Ge2SSe3 (P-1)

This crystal was derived from Sn2SSe3 (P-1) by replacing Sn by Ge.

Method
VASP relaxed the cell in r2SCAN+D3(BJ), with PBE PAW potentials (S, Ge_d, Se), a 500 eV cutoff, Gaussian smearing of 0.1 eV. A copy was also relaxed with rev-vdW-DF2 (VASP).

Computing times, on virtual CPUs of a shared Intel Xeon server
Method | k-points | One run
r2SCAN+D3(BJ) (VASP) | 5×5×5 | not given
r2SCAN+D3(BJ) (GPAW) | 5×5×5 | 7.4 min on 8 CPUs
rev-vdW-DF2 (VASP) | 5×5×5 | not given
One run is the wall time to compute the 12-atom cell from scratch, at fixed geometry with those k-points, plus any analysis of its bands, orbitals and charges, which differs between methods.

The formation energy's elemental references include the S8 molecule. The density of states is a broadened average over interpolated bands, and can be 20% or more from the value at the Fermi level itself.

Properties
Formation energy (eV/atom): r2SCAN+D3(BJ) gives −0.203, rev-vdW-DF2 gives −0.163
Volume per atom (Å³): r2SCAN+D3(BJ) gives 22.50, rev-vdW-DF2 gives 22.61
Density of states within 0.4 eV of E_F (states/eV per atom): r2SCAN+D3(BJ) gives 0.28, rev-vdW-DF2 gives 0.42

It has no band gap in r2SCAN+D3(BJ), and the states at the Fermi level are mainly Se p.

Structure
The crystal is triclinic (P-1). Its primitive cell in extended XYZ format, in Å:
12
Lattice="6.5437 -0.1139 -0.0427 0.1691 7.082 0.0546 2.06 3.449 5.8384" pbc="T T T"
S 2.62 7.889 3.016
S 6.153 2.528 2.834
Se 1.723 6.151 0.052
Se 7.05 4.266 5.798
Se 2.678 4.339 2.931
Se 6.095 6.078 2.919
Se 1.654 2.628 0.028
Se 7.119 7.789 5.823
Ge 0.527 0.878 1.486
Ge 8.245 9.539 4.364
Ge 1.633 6.143 4.396
Ge 7.14 4.275 1.455